Relaxed structures: NaCl

In NaCl, every Cl atom was replaced by F, Br or I. Each began in the structure of NaCl, and the atoms and the lattice relaxed within its symmetry.

NaCl (Pm-3m), unstable to distortion according to a learned potential, relaxed in LDA (Quantum ESPRESSO):
{"group": "Pm-3m", "cell": {"a": 3.372}, "sites": [["Cl", "1b", 0.5, 0.5, 0.5], ["Na", "1a", 0, 0, 0]]}

NaCl (Pm-3m), unstable to distortion according to a learned potential, relaxed in r2SCAN (GPAW):
{"group": "Pm-3m", "cell": {"a": 3.46}, "sites": [["Cl", "1b", 0.5, 0.5, 0.5], ["Na", "1a", 0, 0, 0]]}

NaCl (Pm-3m), unstable to distortion according to a learned potential, relaxed in PW91 (SIESTA):
{"group": "Pm-3m", "cell": {"a": 3.481}, "sites": [["Cl", "1b", 0.5, 0.5, 0.5], ["Na", "1a", 0, 0, 0]]}

NaF (Pm-3m), unstable to distortion according to a learned potential, relaxed in PBE (VASP):
{"group": "Pm-3m", "cell": {"a": 2.861}, "sites": [["F", "1b", 0.5, 0.5, 0.5], ["Na", "1a", 0, 0, 0]]}

NaF (Pm-3m), unstable to distortion according to a learned potential, relaxed in LDA (Quantum ESPRESSO):
{"group": "Pm-3m", "cell": {"a": 2.749}, "sites": [["F", "1b", 0.5, 0.5, 0.5], ["Na", "1a", 0, 0, 0]]}

NaF (Pm-3m), unstable to distortion according to a learned potential, relaxed in r2SCAN (GPAW):
{"group": "Pm-3m", "cell": {"a": 2.795}, "sites": [["F", "1b", 0.5, 0.5, 0.5], ["Na", "1a", 0, 0, 0]]}

NaF (Pm-3m), unstable to distortion according to a learned potential, relaxed in PW91 (SIESTA):
{"group": "Pm-3m", "cell": {"a": 2.851}, "sites": [["F", "1b", 0.5, 0.5, 0.5], ["Na", "1a", 0, 0, 0]]}

NaBr (Pm-3m), unstable to distortion according to a learned potential, relaxed in PBE (VASP):
{"group": "Pm-3m", "cell": {"a": 3.73}, "sites": [["Br", "1b", 0.5, 0.5, 0.5], ["Na", "1a", 0, 0, 0]]}

NaBr (Pm-3m), unstable to distortion according to a learned potential, relaxed in LDA (Quantum ESPRESSO):
{"group": "Pm-3m", "cell": {"a": 3.588}, "sites": [["Br", "1b", 0.5, 0.5, 0.5], ["Na", "1a", 0, 0, 0]]}

NaBr (Pm-3m), unstable to distortion according to a learned potential, relaxed in r2SCAN (GPAW):
{"group": "Pm-3m", "cell": {"a": 3.69}, "sites": [["Br", "1b", 0.5, 0.5, 0.5], ["Na", "1a", 0, 0, 0]]}

NaBr (Pm-3m), unstable to distortion according to a learned potential, relaxed in PW91 (SIESTA):
{"group": "Pm-3m", "cell": {"a": 3.7}, "sites": [["Br", "1b", 0.5, 0.5, 0.5], ["Na", "1a", 0, 0, 0]]}

NaI (Pm-3m), unstable to distortion according to a learned potential, relaxed in PBE (VASP):
{"group": "Pm-3m", "cell": {"a": 4.063}, "sites": [["I", "1b", 0.5, 0.5, 0.5], ["Na", "1a", 0, 0, 0]]}

NaI (Pm-3m), unstable to distortion according to a learned potential, relaxed in r2SCAN (GPAW):
{"group": "Pm-3m", "cell": {"a": 4.042}, "sites": [["I", "1b", 0.5, 0.5, 0.5], ["Na", "1a", 0, 0, 0]]}

NaI (Pm-3m), unstable to distortion according to a learned potential, relaxed in PW91 (SIESTA):
{"group": "Pm-3m", "cell": {"a": 4.026}, "sites": [["I", "1b", 0.5, 0.5, 0.5], ["Na", "1a", 0, 0, 0]]}

NaBr (Pm-3m), held on the lattice of NaCl, relaxed in PBE (VASP):
{"group": "Pm-3m", "cell": {"a": 3.505}, "sites": [["Br", "1b", 0.5, 0.5, 0.5], ["Na", "1a", 0, 0, 0]]}

NaBr (Pm-3m), held on the lattice of NaCl, relaxed in LDA (Quantum ESPRESSO):
{"group": "Pm-3m", "cell": {"a": 3.372}, "sites": [["Br", "1b", 0.5, 0.5, 0.5], ["Na", "1a", 0, 0, 0]]}

NaBr (Pm-3m), held on the lattice of NaCl, relaxed in r2SCAN (GPAW):
{"group": "Pm-3m", "cell": {"a": 3.46}, "sites": [["Br", "1b", 0.5, 0.5, 0.5], ["Na", "1a", 0, 0, 0]]}

NaBr (Pm-3m), held on the lattice of NaCl, relaxed in PW91 (SIESTA):
{"group": "Pm-3m", "cell": {"a": 3.481}, "sites": [["Br", "1b", 0.5, 0.5, 0.5], ["Na", "1a", 0, 0, 0]]}
